Crystal record: CaLaCu2As2 (P-3m1)

CaLaCu2As2 was modelled from CaLaPd2As2 (P-3m1) by replacing Pd by Cu.

Method
r2SCAN: meta-GGA DFT (our DFT code), gave the structure
PBEsol: plane-wave DFT (our DFT code), relaxed for itself

Computing times, on virtual CPUs of a shared AMD EPYC server
Method | k-points | One run
r2SCAN (our DFT code) | 9×9×4 | 26 s on 1 CPU
PBEsol (our DFT code) | 9×9×4 | 19 s on 1 CPU
MGGAC (VASP) | 9×9×4 | not given
r2SCAN+SOC (our DFT code) | 9×9×4 | 57 s on 1 CPU
HSE06 (our DFT code) | 7×7×3 | 46 s on 2 CPUs
One run is the wall time to compute the 6-atom cell from scratch, at fixed geometry with those k-points, plus any analysis of its bands, orbitals and charges, which differs between methods.

The plasma energy is the unscreened one, from the bands' slopes on the Fermi surface, which was sampled on a fine grid of its own, and not on the k-mesh. It is not the plasmon's energy, which is shifted by transitions between bands. Among metals that have been measured, Drude fits to optical data mostly come within 10% of such values for simple and noble metals. They are up to about 40% lower for transition metals and their compounds, and lower still for strongly correlated ones. The mean over directions is a root mean square, and can be far from the value in any one direction: here the values in the basal plane and along c differ by a factor of up to 2.5. The resistivity is only the part that phonons cause in a perfect, ordered crystal, by the Boltzmann equation with harmonic phonons and no thermal expansion. In tests, half of 74 compounds measured 1.1 to 2 times r2SCAN's value, or 1.2 to 2.1 times PBEsol's, in part from their defects. A quarter measured more, carbides often several times as much, and a few about a third less than was computed. The mean over directions is the inverse of the mean conductivity, and is near a polycrystal's value.

Properties
Method | Formation energy (eV/atom) | Volume per atom (Å³) | Resistivity from phonons at 300 K (mean over directions), in μΩ cm | Drude plasma energy (mean over directions), in eV
r2SCAN | −1.012 | 20.70 | 71.5 | 2.65
PBEsol | −0.893 | 20.06 | 49.5 | 2.69

It has no band gap in r2SCAN. It has none in HSE06 either.

Stability
At 0 K, r2SCAN finds no imaginary vibration in a supercell of 192 atoms.

Structure
data_CaLaCu2As2
_symmetry_space_group_name_H-M 'P-3m1'
_symmetry_Int_Tables_number 164
_cell_length_a 4.152
_cell_length_b 4.152
_cell_length_c 8.318
_cell_angle_alpha 90
_cell_angle_beta 90
_cell_angle_gamma 120
loop_
_atom_site_label
_atom_site_fract_x
_atom_site_fract_y
_atom_site_fract_z
Ca1 0 0 0
As1 0.6667 0.3333 0.2407
Cu1 0.3333 0.6667 0.2554
La1 0 0 0.5